Relaxed structures: WGe2

In WGe2, every W atom was replaced by Ti, V or Ta. Each began in the structure of WGe2, and the atoms and the lattice relaxed within its symmetry.

WGe2 (Pnma), relaxed in r2SCAN (VASP):
{"group": "Pnma", "cell": {"a": 6.379, "b": 3.467, "c": 8.539}, "sites": [["Ge", "4c", 0.0645, 0.25, 0.1315], ["Ge", "4c", 0.1338, 0.25, 0.5402], ["W", "4c", 0.2487, 0.25, 0.8294]]}

WGe2 (Pnma), relaxed in PBEsol (GPAW):
{"group": "Pnma", "cell": {"a": 6.361, "b": 3.444, "c": 8.532}, "sites": [["Ge", "4c", 0.0627, 0.25, 0.132], ["Ge", "4c", 0.1346, 0.25, 0.541], ["W", "4c", 0.2496, 0.25, 0.8292]]}

WGe2 (Pnma), relaxed in SCAN (VASP):
{"group": "Pnma", "cell": {"a": 6.347, "b": 3.443, "c": 8.479}, "sites": [["Ge", "4c", 0.0612, 0.25, 0.1333], ["Ge", "4c", 0.1356, 0.25, 0.5407], ["W", "4c", 0.25, 0.25, 0.8293]]}

TiGe2 (Pnma), relaxed in r2SCAN (VASP):
{"group": "Pnma", "cell": {"a": 6.077, "b": 3.633, "c": 8.908}, "sites": [["Ge", "4c", 0.1302, 0.25, 0.1839], ["Ge", "4c", 0.1363, 0.25, 0.5609], ["Ti", "4c", 0.1838, 0.25, 0.8678]]}

TiGe2 (Pnma), relaxed in PBEsol (GPAW):
{"group": "Pnma", "cell": {"a": 5.992, "b": 3.633, "c": 8.804}, "sites": [["Ge", "4c", 0.1284, 0.25, 0.191], ["Ge", "4c", 0.1364, 0.25, 0.5616], ["Ti", "4c", 0.1785, 0.25, 0.8711]]}

TaGe2 (Pnma), relaxed in SCAN (VASP):
{"group": "Pnma", "cell": {"a": 6.473, "b": 3.457, "c": 8.889}, "sites": [["Ge", "4c", 0.0739, 0.25, 0.1304], ["Ge", "4c", 0.1315, 0.25, 0.5435], ["Ta", "4c", 0.2474, 0.25, 0.8277]]}

TiGe2 (Pnma), held on the lattice of WGe2, relaxed in r2SCAN (VASP):
{"group": "Pnma", "cell": {"a": 6.38, "b": 3.466, "c": 8.539}, "sites": [["Ge", "4c", 0.1299, 0.25, 0.5634], ["Ge", "4c", 0.1315, 0.25, 0.1851], ["Ti", "4c", 0.1801, 0.25, 0.8716]]}

TiGe2 (Pnma), held on the lattice of WGe2, relaxed in PBEsol (GPAW):
{"group": "Pnma", "cell": {"a": 6.361, "b": 3.445, "c": 8.532}, "sites": [["Ge", "4c", 0.1283, 0.25, 0.1909], ["Ge", "4c", 0.1293, 0.25, 0.5654], ["Ti", "4c", 0.1776, 0.25, 0.8747]]}
